Relaxed structures: PdPtAsI

In PdPtAsI, every Pd atom was replaced by Co, Ni or Cu. Each began in the structure of PdPtAsI, and the atoms and the lattice relaxed within its symmetry.

PdPtAsI (P3m1), unstable to distortion according to a learned potential, relaxed in PBEsol (VASP):
{"group": "P3m1", "cell": {"a": 3.865, "c": 6.314}, "sites": [["As", "1a", 0, 0, 0.7426], ["I", "1c", "2/3", "1/3", 0.2536], ["Pd", "1b", "1/3", "2/3", 0.9626], ["Pt", "1b", "1/3", "2/3", 0.5412]]}

CoPtAsI (P3m1), spin-polarized, unstable to distortion according to a learned potential, relaxed in PBEsol (VASP):
{"group": "P3m1", "cell": {"a": 3.669, "c": 6.317}, "sites": [["As", "1a", 0, 0, 0.7761], ["Co", "1b", "1/3", "2/3", 0.9539], ["I", "1c", "2/3", "1/3", 0.2126], ["Pt", "1b", "1/3", "2/3", 0.5574]]}

NiPtAsI (P3m1), unstable to distortion according to a learned potential, relaxed in PBEsol (VASP):
{"group": "P3m1", "cell": {"a": 3.785, "c": 6.092}, "sites": [["As", "1a", 0, 0, 0.7638], ["I", "1c", "2/3", "1/3", 0.2145], ["Ni", "1b", "1/3", "2/3", 0.9661], ["Pt", "1b", "1/3", "2/3", 0.5556]]}

CuPtAsI (P3m1), unstable to distortion according to a learned potential, relaxed in PBEsol (VASP):
{"group": "P3m1", "cell": {"a": 3.829, "c": 6.421}, "sites": [["As", "1a", 0, 0, 0.7416], ["Cu", "1b", "1/3", "2/3", 0.9737], ["I", "1c", "2/3", "1/3", 0.2112], ["Pt", "1b", "1/3", "2/3", 0.5735]]}

NiPtAsI (P3m1), held on the lattice of PdPtAsI, relaxed in PBE (GPAW) (doubtful):
{"group": "P3m1", "cell": {"a": 3.88, "c": 6.683}, "sites": [["As", "1a", 0, 0, 0.7618], ["I", "1c", "2/3", "1/3", 0.1964], ["Ni", "1b", "1/3", "2/3", 0.9603], ["Pt", "1b", "1/3", "2/3", 0.5816]]}

NiPtAsI (P3m1), held on the lattice of PdPtAsI, relaxed in PBEsol (VASP):
{"group": "P3m1", "cell": {"a": 3.875, "c": 6.28}, "sites": [["As", "1a", 0, 0, 0.7594], ["I", "1c", "2/3", "1/3", 0.2062], ["Ni", "1b", "1/3", "2/3", 0.9662], ["Pt", "1b", "1/3", "2/3", 0.5683]]}
